YZr3N4 (P63/mmc)

YZr3N4 was derived from YHf3N4 (P63/mmc) by replacing Hf by Zr.

Method
The DFT code relaxed the cell in r2SCAN, with the DFT code's soft PAW datasets, plane waves to 500 eV, Gaussian smearing of 0.1 eV. A copy was also relaxed with PBEsol and the machine-learned potential PET-OMAD-S.

Computing times, on virtual CPUs of a shared AMD EPYC server
Method | k-points | One run
r2SCAN | 12×12×2 | 58 s on 1 CPU
PBEsol | 12×12×2 | 40 s on 1 CPU
r2SCAN+SOC | 12×12×2 | 65 s on 2 CPUs
PET-OMAD-S | n/a | under 1 s on 1 CPU
One run is the wall time to compute the 16-atom cell from scratch, at fixed geometry with those k-points, plus any analysis of its bands, orbitals and charges, which differs between methods.

The density of states is a broadened average over interpolated bands, and can be 20% or more from the value at the Fermi level itself.

Structure
The crystal is hexagonal (P63/mmc). Its primitive cell in POSCAR format:
YZr3N4
1.0
3.2774 0 0
-1.6387 2.8383 0
0 0 21.653
N Y Zr
8 2 6
Direct
0 0 0.1793
0 0 0.8207
0 0 0.6793
0 0 0.3207
0.3333 0.6667 0.0608
0.6667 0.3333 0.9392
0.6667 0.3333 0.5608
0.3333 0.6667 0.4392
0.3333 0.6667 0.25
0.6667 0.3333 0.75
0 0 0
0 0 0.5
0.3333 0.6667 0.6219
0.6667 0.3333 0.3781
0.6667 0.3333 0.1219
0.3333 0.6667 0.8781

Properties
Property | Method and value
Formation energy (eV/atom) | r2SCAN gives −1.939, PBEsol gives −1.907, PET-OMAD-S gives −1.951
Volume per atom (Å³) | r2SCAN gives 12.59, PBEsol gives 12.30, PET-OMAD-S gives 12.29
Bulk modulus (GPa) | r2SCAN gives 234, PBEsol gives 240, PET-OMAD-S gives 216
Density of states within 0.4 eV of E_F (states/eV per atom) | r2SCAN gives 0.30, PBEsol gives 0.30
Shear modulus (GPa) | r2SCAN gives 150, PBEsol gives 152, PET-OMAD-S gives 136

It has no band gap in r2SCAN, and the states at the Fermi level are mainly Zr d.

Stability
At 0 K, PBEsol finds no imaginary vibration at the zone centre.